Relaxed structures: ScOF

Films of ScOF with (010) faces were cut to different thicknesses. Each has the bulk's composition, and bare surfaces. The in-plane lattice was held at the bulk's, and all atoms relaxed.

ScOF (P21/c), relaxed in PBEsol (VASP):
{"group": "P2_1/c", "cell": {"a": 5.161, "b": 5.133, "c": 5.221, "beta": 99.92}, "sites": [["F", "4e", 0.0575, 0.6725, 0.3407], ["O", "4e", 0.4562, 0.2462, 0.4881], ["Sc", "4e", 0.3081, 0.5279, 0.7122]]}

The (010) surface of ScOF (P21/c), 5.1 Å film, relaxed in PBEsol (VASP):
12
Lattice="5.2213 0.0006 0 -0.89 5.0839 0 0 0 17.8372" pbc="T T F"
Sc 3.63 3.522 6.884
F 0.133 4.61 6.898
O 2.238 2.407 7.588
O 4.747 2.295 7.72
F 2.759 4.837 8.168
Sc 0.928 3.473 8.669
Sc 3.403 1.611 9.168
F 1.572 0.247 9.669
O -0.416 2.79 10.117
O 2.093 2.677 10.249
F 4.198 0.474 10.939
Sc 0.701 1.563 10.953

The (010) surface of ScOF (P21/c), 7.7 Å film, relaxed in PBEsol (VASP):
18
Lattice="5.2213 0.0006 0 -0.89 5.0839 0 0 0 20.3994" pbc="T T F"
Sc 3.585 3.505 6.851
F 0.069 4.609 6.885
O 2.188 2.417 7.577
O 4.71 2.314 7.745
F 2.685 4.864 8.039
Sc 0.878 3.491 8.698
Sc 3.373 1.586 9.109
F 1.621 0.306 9.674
O -0.482 2.793 10.197
O 2.129 2.793 10.202
F 4.232 0.307 10.725
Sc 0.762 1.585 11.29
Sc 3.488 3.491 11.701
F 0.074 4.863 12.36
O 2.099 2.314 12.655
O -0.423 2.417 12.822
Sc 0.974 3.504 13.549
F 2.68 4.609 13.515

The (010) surface of ScOF (P21/c), 10.2 Å film, relaxed in r2SCAN (VASP):
24
Lattice="5.2516 0.0064 0 -0.8895 5.1068 0 0 0 22.9616" pbc="T T F"
Sc 3.648 3.526 6.827
F 0.101 4.647 6.908
O 2.246 2.439 7.559
O 4.783 2.324 7.707
F 2.724 4.891 8.007
Sc 0.921 3.505 8.689
Sc 3.446 1.587 9.085
F 1.69 0.308 9.681
O -0.425 2.794 10.179
O 2.191 2.795 10.214
F 4.321 0.308 10.635
Sc 0.827 1.579 11.325
Sc 3.535 3.535 11.636
F 0.041 4.805 12.327
O 2.171 2.318 12.748
O 4.788 2.319 12.783
F 2.672 4.805 13.281
Sc 0.916 3.526 13.877
Sc 3.441 1.608 14.273
F 1.638 0.222 14.954
O -0.421 2.789 15.255
O 2.116 2.675 15.403
F 4.261 0.466 16.053
Sc 0.714 1.587 16.135

The (010) surface of ScOF (P21/c), 10.2 Å film, relaxed in PBEsol (VASP):
24
Lattice="5.2213 0.0006 0 -0.89 5.0839 0 0 0 22.9616" pbc="T T F"
Sc 3.622 3.501 6.842
F 0.098 4.614 6.895
O 2.228 2.42 7.584
O 4.752 2.312 7.729
F 2.711 4.868 8.008
Sc 0.912 3.486 8.7
Sc 3.423 1.578 9.097
F 1.679 0.302 9.679
O -0.427 2.779 10.186
O 2.173 2.778 10.221
F 4.295 0.299 10.639
Sc 0.819 1.572 11.325
Sc 3.512 3.512 11.636
F 0.037 4.786 12.322
O 2.159 2.306 12.741
O 4.758 2.306 12.776
F 2.652 4.782 13.283
Sc 0.909 3.506 13.865
Sc 3.419 1.598 14.261
F 1.62 0.216 14.953
O -0.421 2.773 15.232
O 2.104 2.665 15.377
F 4.233 0.47 16.066
Sc 0.71 1.583 16.12
